Relaxed structures: HfTi3O8

Biaxial strain was applied to HfTi3O8 in the (100) plane. Positive strain is tensile. Indices refer to the conventional cell of the ordered crystal (C2/m). On the tetragonal axes of the simpler crystal in which Ti and Hf aren't told apart, (100) is of the type {100}. The atoms and the rest of the lattice relaxed, so that the only stress is the imposed one.

HfTi3O8 (C2/m), -2% biaxial strain in the (100) plane, relaxed in PBEsol (VASP):
{"group": "C2/m", "cell": {"a": 9.505, "b": 5.908, "c": 4.56, "beta": 90.31}, "sites": [["Hf", "2b", 0, 0.5, 0], ["O", "4i", 0.1573, 0.5, 0.6925], ["O", "4i", 0.1599, 0, 0.7103], ["O", "8j", 0.0957, 0.2367, 0.2107], ["Ti", "2a", 0, 0, 0], ["Ti", "4f", 0.25, 0.25, 0.5]]}

HfTi3O8 (C2/m), -1% biaxial strain in the (100) plane, relaxed in PBEsol (VASP):
{"group": "C2/m", "cell": {"a": 9.389, "b": 5.968, "c": 4.607, "beta": 90.35}, "sites": [["Hf", "2b", 0, 0.5, 0], ["O", "4i", 0.1548, 0.5, 0.686], ["O", "4i", 0.1576, 0, 0.7049], ["O", "8j", 0.098, 0.2369, 0.2047], ["Ti", "2a", 0, 0, 0], ["Ti", "4f", 0.25, 0.25, 0.5]]}

HfTi3O8 (C2/m), +1% biaxial strain in the (100) plane, relaxed in PBEsol (VASP):
{"group": "C2/m", "cell": {"a": 9.15, "b": 6.088, "c": 4.7, "beta": 90.41}, "sites": [["Hf", "2b", 0, 0.5, 0], ["O", "4i", 0.1505, 0.5, 0.6757], ["O", "4i", 0.1537, 0, 0.6964], ["O", "8j", 0.1019, 0.2373, 0.1952], ["Ti", "2a", 0, 0, 0], ["Ti", "4f", 0.25, 0.25, 0.5]]}

HfTi3O8 (C2/m), +2% biaxial strain in the (100) plane, relaxed in PBEsol (VASP):
{"group": "C2/m", "cell": {"a": 9.037, "b": 6.149, "c": 4.747, "beta": 90.44}, "sites": [["Hf", "2b", 0, 0.5, 0], ["O", "4i", 0.1491, 0.5, 0.6724], ["O", "4i", 0.1523, 0, 0.6937], ["O", "8j", 0.1031, 0.2375, 0.1922], ["Ti", "2a", 0, 0, 0], ["Ti", "4f", 0.25, 0.25, 0.5]]}

HfTi3O8 (C2/m), +2% biaxial strain in the (100) plane, other dimensions held, relaxed in PBEsol (VASP):
{"group": "C2/m", "cell": {"a": 9.27, "b": 6.149, "c": 4.747, "beta": 90.39}, "sites": [["Hf", "2b", 0, 0.5, 0], ["O", "4i", 0.1519, 0.5, 0.6775], ["O", "4i", 0.1551, 0, 0.6961], ["O", "8j", 0.1004, 0.2375, 0.1957], ["Ti", "2a", 0, 0, 0], ["Ti", "4f", 0.25, 0.25, 0.5]]}
